Y2ZrAs3 (I4/mmm)

This crystal was built from Y2ZrN3 (I4/mmm) by replacing N by As.

Structure relaxed by r2SCAN in our DFT code. Relaxed separately: the hybrid HSE06 (our DFT code), PBEsol (our DFT code) and the machine-learned potential MACE-MPA-0.

Computing times, on virtual CPUs of a shared AMD EPYC server
Method | k-points | One run
r2SCAN (our DFT code) | 9×9×9 | 40 s on 1 CPU
r2SCAN (VASP) | 9×9×9 | not given
PBEsol (our DFT code) | 9×9×9 | 38 s on 1 CPU
TPSS (VASP) | 9×9×9 | not given
HISS (our DFT code) | 7×7×7 | 35 s on 6 CPUs
HSE06 (our DFT code) | 7×7×7 | 30 s on 6 CPUs
MACE-MPA-0 | n/a | under 1 s on 1 CPU
One run is the wall time to compute the 6-atom cell from scratch, at fixed geometry with those k-points, plus any analysis of its bands, orbitals and charges, which differs between methods.

HSE06 tends to make a metal's bands too wide and its moments too large, so a GGA is often nearer to measurement. The density of states is a broadened average over interpolated bands, and can be 20% or more from the value at the Fermi level itself.

Property | Method and value
Formation energy (eV/atom) | r2SCAN gives −1.633, HSE06 gives −1.610, PBEsol gives −1.430, MACE-MPA-0 gives −1.385
Volume per atom (Å³) | r2SCAN gives 23.00, HSE06 gives 22.76, PBEsol gives 22.18, MACE-MPA-0 gives 23.10
Bulk modulus (GPa) | HSE06 gives 96, PBEsol gives 97, MACE-MPA-0 gives 88
Density of states at E_F (states/eV per atom) | r2SCAN gives 0.28, HSE06 gives 0.25, PBEsol gives 0.29
Shear modulus (GPa) | HSE06 gives 65, PBEsol gives 62, MACE-MPA-0 gives 59
Debye temperature from elasticity (K) | HSE06 gives 381, PBEsol gives 372, MACE-MPA-0 gives 366

It has no band gap in r2SCAN, and the states at the Fermi level are mainly Zr d and Y d. It has none in HISS or HSE06 either.

At 0 K, r2SCAN finds no imaginary vibration at the zone centre.

The crystal is tetragonal (I4/mmm). Its primitive cell in POSCAR format:
Y2ZrAs3
1.0
0 -4.0263 0
-4.0263 0 0
2.0132 -2.0132 -8.5113
As Y Zr
3 2 1
Direct
0.5 0.5 0
0.1621 0.8379 0.6759
0.8379 0.1621 0.3241
0.3333 0.6667 0.3334
0.6667 0.3333 0.6666
0 0 0